Relaxed structures: GdCuAs2

In GdCuAs2, every Gd atom was replaced by Y, Er or Tm. Each began in the structure of GdCuAs2, and the atoms and the lattice relaxed within its symmetry.

ErCuAs2 (P4/nmm), spin-polarized, not the ground state, relaxed in PBE:
{"group": "P4/nmm", "origin": 2, "cell": {"a": 3.939, "c": 9.735}, "sites": [["As", "2a", 0.25, 0.75, 0], ["As", "2c", 0.25, 0.25, 0.3423], ["Cu", "2b", 0.25, 0.75, 0.5], ["Er", "2c", 0.25, 0.25, 0.7616]]}

TmCuAs2 (P4/nmm), spin-polarized, not the ground state, relaxed in PBE:
{"group": "P4/nmm", "origin": 2, "cell": {"a": 3.943, "c": 9.688}, "sites": [["As", "2a", 0.25, 0.75, 0], ["As", "2c", 0.25, 0.25, 0.3422], ["Cu", "2b", 0.25, 0.75, 0.5], ["Tm", "2c", 0.25, 0.25, 0.7615]]}
